Trigonal CdAlAsTe from first principles

CdAlAsTe was modelled from CdAlSbTe (R3m) by replacing Sb by As.

Method
The geometry is from r2SCAN (VASP, 450 eV cutoff) under symmetry constraints. Single-point runs followed with the hybrid HSE06 (PySCF). Values from PBEsol (VASP) follow a separate relaxation.

Computing times, on virtual CPUs of a shared Intel Xeon server
Method | k-points | One run
r2SCAN (VASP) | 8×8×8 | not given
r2SCAN (GPAW) | 8×8×8 | 4.1 min on 4 CPUs
PBEsol (VASP) | 8×8×8 | not given
MVS (VASP) | 8×8×8 | not given
MS2 (GPAW) | 8×8×8 | 8.7 min on 2 CPUs
HSE06 (PySCF) | 4×4×4 | not given
HSE12 (VASP) | 4×4×4 | not given
RPA@r2SCAN (VASP) | n/a | not given
One run is the wall time to compute the 4-atom cell from scratch, at fixed geometry with those k-points, plus any analysis of its bands, orbitals and charges, which differs between methods. Semilocal runs correct the energies, forces and stresses of HSE12 (VASP) for a coarse k-mesh, and a single run's time leaves them out. The RPA's time for a cell covers about twenty starts of its program, on the primitive cell and several k-meshes, which count as one run.

Spin-orbit coupling is left out of the properties listed below, though the crystal holds Te.

Structure
The crystal is trigonal (R3m). Its primitive cell in extended XYZ format, in Å:
4
Lattice="-4.2365 0 0 2.1183 -3.6689 0 2.1183 1.223 7.2652" pbc="T T T"
Al 2.118 -1.223 3.845
Cd 0 -2.446 7.124
As 0 -2.446 4.517
Te -2.118 -1.223 1.199

Al has 3 As at 2.54 and 1 Te at 2.65 Å; Cd has 1 As at 2.61 and 3 Te at 2.79 Å.

Properties
Band gap (eV): r2SCAN gives 0.80, HSE06 gives 0.95, PBEsol gives 0.36
Formation energy (eV/atom): r2SCAN gives −0.474, PBEsol gives −0.307
Volume per atom (Å³): r2SCAN gives 28.23, PBEsol gives 27.89
Bulk modulus (GPa): r2SCAN gives 55, PBEsol gives 53
Harmonic-mean electron mass (m_e): r2SCAN gives 0.103, PBEsol gives 0.064
Harmonic-mean hole mass (m_e): r2SCAN gives 0.23, PBEsol gives 0.14

In r2SCAN the gap is direct; the valence edge is mainly Te p; the conduction edge is mainly As s and Al s. MVS in the program VASP disagrees on the band gap, giving 1.68 eV. The hybrid HSE12 in the program VASP disagrees on the band gap, giving 1.39 eV.

Stability
At 0 K, PBEsol finds no imaginary vibration at the zone centre. The RPA's numerical error is about 5 meV per atom in a crystal with a clear gap and 15 in one without, or at times three times that, so it doesn't resolve smaller differences. In RPA@r2SCAN (VASP), at the r2SCAN geometry, this crystal's formation energy from the elements is −0.496 eV/atom.